Hexagonal Sr3PbV2O9 from first principles

The starting structure is that of Ba3CaRu2O9 (P-62c), with Ru replaced by V, Ca replaced by Pb, and Ba replaced by Sr.

Method
VASP relaxed the atoms and the lattice in PBE+U, with PBE PAW potentials (O, V_pv, Sr_sv, Pb_d), a 520 eV cutoff, Gaussian smearing of 0.05 eV, U = 3.25 eV on V d and 5×5×2 k-points along the computed cell's own vectors. r2SCAN was run once at that geometry, with no U, from the same starting spins. The spins are collinear and spin–orbit coupling is left out, so no moment has an orbital part. An atom's moment is the part within a sphere round it, so the atoms' moments needn't add up to the cell's.

Computing times, on virtual CPUs of a shared server
Method | k-points | Work | Runs | Total CPU time
PBE+U (VASP) | 5×5×2 | 1 cell of 30 atoms, relaxed | 5 | 4.4 h
r2SCAN (VASP) | 5×5×2 | 1 cell of 30 atoms, fixed geometry | 1 | 1.8 h
A total includes any relaxation, mostly from another method's geometry, and further runs for band edges, spin states, other properties or references, whose cells and meshes can differ.

The PBE+U formation energy is against the pure elements, each relaxed by the same method but with no U on V. It includes the fitted corrections of Wang et al. (2021) that the Materials Project uses: −0.687 eV for each O and −1.700 eV for each V. In a test on known compounds, such values lay typically 0.05 eV per atom from measured enthalpies, and over 0.18 in one case of ten. It doesn't show whether the crystal is stable against other compounds.

Structure
The crystal is hexagonal (P-62c). Its 30-atom cell in POSCAR format:
Sr3PbV2O9
1.0
5.7466 0 0
-2.8733 4.9767 0
0 0 15.7591
O V Sr Pb
18 4 6 2
Direct
0.5717 0.0356 0.25
0.4639 0.4283 0.25
0.9644 0.5361 0.25
0.5361 0.9644 0.75
0.4283 0.4639 0.75
0.0356 0.5717 0.75
0.1077 0.3546 0.8916
0.2469 0.8923 0.6084
0.6454 0.7531 0.6084
0.6454 0.7531 0.8916
0.2469 0.8923 0.8916
0.7531 0.6454 0.1084
0.8923 0.2469 0.1084
0.3546 0.1077 0.1084
0.1077 0.3546 0.6084
0.3546 0.1077 0.3916
0.7531 0.6454 0.3916
0.8923 0.2469 0.3916
0.3333 0.6667 0.8407
0.3333 0.6667 0.6593
0.6667 0.3333 0.1593
0.6667 0.3333 0.3407
0 0 0.25
0 0 0.75
0.3333 0.6667 0.1385
0.3333 0.6667 0.3615
0.6667 0.3333 0.8615
0.6667 0.3333 0.6385
0 0 0
0 0 0.5

Spin moments in μB, in the same order of atoms:
PBE+U: 0.00 0.00 0.00 0.00 0.00 0.00 0.00 0.00 0.00 0.00 0.00 0.00 0.00 0.00 0.00 0.00 0.00 0.00 0.00 0.00 0.00 0.00 0.00 0.00 0.00 0.00 0.00 0.00 0.00 0.00
r2SCAN: 0.00 0.00 0.00 0.00 0.00 0.00 0.00 0.00 0.00 0.00 0.00 0.00 0.00 0.00 0.00 0.00 0.00 0.00 0.00 0.00 0.00 0.00 0.00 0.00 0.00 0.00 0.00 0.00 0.00 0.00

Results
Net spin moment of the 30-atom cell: PBE+U gives 0.00 μB, r2SCAN gives 0.00 μB
Formation energy: PBE+U gives −2.687 eV/atom
Volume: PBE+U gives 15.02 Å³ per atom

In PBE+U the state given has no atom with a moment of 0.1 μB or more, and a gap at the computed k-points. Its spins started with sizes of 3 μB on V. The crystal was first relaxed from a start with parallel spins, and two other patterns of signs were then tried at that geometry. Both ended with much the same moments as the first. An order that wasn't tried may lie lower. The relaxation kept the symmetry of the atoms and their starting spins. Any distortions of under 0.02 Å were then averaged out.